Crystal record: IrNi6Cu2Ag3 (Immm)

This crystal was modelled from CoPt6Cu5 (Immm) by replacing Pt by Ni, then replacing Co by Ir, then replacing 60% of the Cu by Ag in an ordered pattern.

The DFT code relaxed the cell in PBEsol, with the DFT code's soft PAW datasets, plane waves to 420 eV, Gaussian smearing of 0.1 eV. A copy was also relaxed with the machine-learned potential PET-OMat-S and r2SCAN.

Computing times, on virtual CPUs of a shared AMD EPYC server
Method | k-points | One run
PBEsol | 9×9×9 | 2.3 min on 8 CPUs
r2SCAN | 9×9×9 | 2.5 min on 6 CPUs
PET-OMat-S | n/a | under 1 s on 1 CPU
PBEsol+DMFT (w2dynamics) | 10×10×10 | not given
One run is the wall time to compute the 12-atom cell from scratch, at fixed geometry with those k-points, plus any analysis of its bands, orbitals and charges, which differs between methods. DMFT's k-points and times are for primitive cells, which can have fewer atoms, and one run covers its bands and all the iterations of its loop.

The density of states is a broadened average over interpolated bands, and can be 20% or more from the value at the Fermi level itself. The spins were started parallel, and another order may lie lower.

The crystal is orthorhombic (Immm). Its primitive cell in POSCAR format:
IrNi6Cu2Ag3
1.0
3.6993 0 0
-1.8496 3.6243 5.5546
1.8496 -3.6243 5.5546
Ir Ag Cu Ni
1 3 2 6
Direct
0 0 0
0.5 0.5 0.5
0.5 0.1768 0.1768
0.5 0.8232 0.8232
0 0.3381 0.3381
0 0.6619 0.6619
0.2587 0.7587 0.2413
0.7413 0.2413 0.7587
0.2454 0.4098 0.9191
0.7546 0.5902 0.0809
0.7546 0.9191 0.4098
0.2454 0.0809 0.5902

Property | PBEsol | PET-OMat-S | r2SCAN
Formation energy (eV/atom) | 0.223 | 0.214 | n/a
Spin moment per atom (μB) | 0.18 | n/a | 0.34
Volume per atom (Å³) | 12.41 | 12.95 | n/a
Bulk modulus (GPa) | n/a | 161 | n/a
Density of states within 0.4 eV of E_F (states/eV per atom) | 1.30 | n/a | 0.94

It has no band gap in PBEsol, and the states at the Fermi level are mainly Ni d. Dynamical mean-field theory (PBEsol+DMFT in w2dynamics; U = 8.5 eV and J = 0.93 eV on Ni d) describes the paramagnet at 600 K. Such results depend on U and J. The paramagnet is a Fermi liquid. It has a mass enhancement of 2.0 and no large unscreened d moment.

At 0 K, PET-OMat-S finds no imaginary vibration in a supercell of 24 atoms. In PBEsol it is unstable against its elements.